Ta4Te7S (Pm)

Ta4Te7S was derived from TaS2 (R3m) by replacing 87.5% of the S by Te in an ordered pattern.

Method
The geometry is from rev-vdW-DF2 (Quantum ESPRESSO, 50 Ry cutoff) under symmetry constraints. Single-point runs followed with r2SCAN+D3(BJ) (VASP).

Computing times, on virtual CPUs of a shared Intel Xeon server
Method | k-points | One run
rev-vdW-DF2 (Quantum ESPRESSO) | 9×5×3 | 4 min on 16 CPUs
r2SCAN+D3(BJ) (VASP) | 9×5×3 | not given
OFR2 (VASP) | 9×5×3 | not given
One run is the wall time to compute the 12-atom cell from scratch, at fixed geometry with those k-points, plus any analysis of its bands, orbitals and charges, which differs between methods.

The formation energy's elemental references include the S8 molecule. The density of states is a broadened average over interpolated bands, and can be 20% or more from the value at the Fermi level itself.

Properties
Property | rev-vdW-DF2 | r2SCAN+D3(BJ)
Formation energy (eV/atom) | −0.439 | n/a
Volume per atom (Å³) | 25.77 | n/a
Density of states within 0.4 eV of E_F (states/eV per atom) | 0.55 | 0.50

It has no band gap in rev-vdW-DF2, and the states at the Fermi level are mainly Ta d and Te p.

Structure
The crystal is monoclinic, Pm (No. 6), with a = 6.297 Å, b = 3.637 Å, c = 13.672 Å, β = 99.0°. Its sites are Te 1a (0.287, 0, 0.8665), 1b (0.793, 1/2, 0.8688), 1b (0.948, 1/2, 0.3586), 1b (0.035, 1/2, 0.6170), 1a (0.545, 0, 0.6340), 1a (0.712, 0, 0.1392), 1b (0.219, 1/2, 0.1419); S 1a (0.465, 0, 0.3797); Ta 1a (0.004, 0, 0.0061), 1b (0.502, 1/2, 0.0021), 1a (0.188, 0, 0.4872), 1b (0.633, 1/2, 0.4872).